Relaxed structures: Cs2PdI6

A uniaxial stress strained Cs2PdI6 along [110]. Positive strain is tensile. The atoms and the rest of the lattice relaxed, so that the only stress is the imposed one.

Cs2PdI6 (Fm-3m), -2% uniaxial strain along [110], relaxed in PBEsol:
{"group": "Immm", "cell": {"a": 7.741, "b": 7.85, "c": 11.402}, "sites": [["Cs", "4j", 0, 0.5, 0.2492], ["I", "4i", 0, 0, 0.2359], ["I", "8n", 0.2446, 0.2426, 0], ["Pd", "2a", 0, 0, 0]]}

Cs2PdI6 (Fm-3m), -1% uniaxial strain along [110], relaxed in PBEsol:
{"group": "Immm", "cell": {"a": 7.82, "b": 7.843, "c": 11.361}, "sites": [["Cs", "4j", 0, 0.5, 0.2497], ["I", "4i", 0, 0, 0.2368], ["I", "8n", 0.2428, 0.2423, 0], ["Pd", "2a", 0, 0, 0]]}

Cs2PdI6 (Fm-3m), +1% uniaxial strain along [110], relaxed in PBEsol:
{"group": "Immm", "cell": {"a": 7.928, "b": 7.978, "c": 11.054}, "sites": [["Cs", "4j", 0, 0.5, 0.2495], ["I", "4i", 0, 0, 0.243], ["I", "8n", 0.2396, 0.2384, 0], ["Pd", "2a", 0, 0, 0]]}

Cs2PdI6 (Fm-3m), +2% uniaxial strain along [110], relaxed in PBEsol:
{"group": "Immm", "cell": {"a": 7.928, "b": 8.057, "c": 10.99}, "sites": [["Cs", "4j", 0, 0.5, 0.2488], ["I", "4i", 0, 0, 0.2444], ["I", "8n", 0.2394, 0.2364, 0], ["Pd", "2a", 0, 0, 0]]}

Cs2PdI6 (Fm-3m), +2% uniaxial strain along [110], other dimensions held, relaxed in PBEsol:
{"group": "Immm", "cell": {"a": 7.899, "b": 8.057, "c": 11.171}, "sites": [["Cs", "4j", 0, 0.5, 0.2486], ["I", "4i", 0, 0, 0.2406], ["I", "8n", 0.2402, 0.2366, 0], ["Pd", "2a", 0, 0, 0]]}
